Computed properties of ZrTi6PtSi8 (Pm)

The starting structure is that of TiSi (Pnma), with 1/8 of the Ti replaced by Zr and 1/8 of the Ti replaced by Pt in one ordered arrangement.

We optimised the atoms and lattice with plane-wave r2SCAN in VASP, keeping the symmetry. We then ran LDA (GPAW) on the result. For comparison we relaxed it with PBEsol (VASP) and the machine-learned potential PET-OMat-S.

Computing times, on virtual CPUs of a shared Intel Xeon server
Method | k-points | One run
r2SCAN (VASP) | 7×9×3 | not given
r2SCAN (GPAW) | 7×9×3 | 7.1 min on 8 CPUs
PBEsol (VASP) | 7×9×3 | not given
LDA (GPAW) | 7×9×3 | 4.4 min on 8 CPUs
rSCAN (VASP) | 7×9×3 | not given
PET-OMat-S | n/a | under 1 s on 1 CPU
One run is the wall time to compute the 16-atom cell from scratch, at fixed geometry with those k-points, plus any analysis of its bands, orbitals and charges, which differs between methods.

The density of states is a broadened average over interpolated bands, and can be 20% or more from the value at the Fermi level itself. The k-mesh alone can make changes of about 3% in the density of states, so its trend here is hardly resolved.

The crystal is monoclinic (Pm). Its primitive cell in extended XYZ format, in Å:
16
Lattice="-0.097 0 -5.019 0 3.6832 0 13.1139 0 -0.038" pbc="T T T"
Si 3.468 1.842 -4.257
Si 2.954 0 -0.713
Si 6.203 0 -1.802
Si 0.434 1.842 -3.211
Si 9.91 1.842 -4.346
Si 9.453 0 -0.785
Si 12.807 0 -1.862
Si 6.74 1.842 -3.247
Ti 4.408 1.842 -1.787
Ti 5.293 0 -4.37
Ti 1.21 1.842 -0.735
Ti 10.928 1.842 -1.941
Ti 8.545 0 -3.189
Ti 7.627 1.842 -0.676
Zr 11.828 0 -4.443
Pt 2.327 0 -3.092

Method | Formation energy (eV/atom) | Volume per atom (Å³) | Bulk modulus (GPa) | Density of states within 0.4 eV of E_F (states/eV per atom)
r2SCAN | −0.708 | 15.15 | n/a | 0.48
PBEsol | −0.766 | 14.87 | n/a | 0.51
PET-OMat-S | −0.691 | 15.34 | 138 | n/a
LDA | n/a | n/a | n/a | 0.53

It has no band gap in r2SCAN, and the states at the Fermi level are mainly Ti d.

At 0 K, PET-OMat-S finds no imaginary vibration in a supercell of 64 atoms.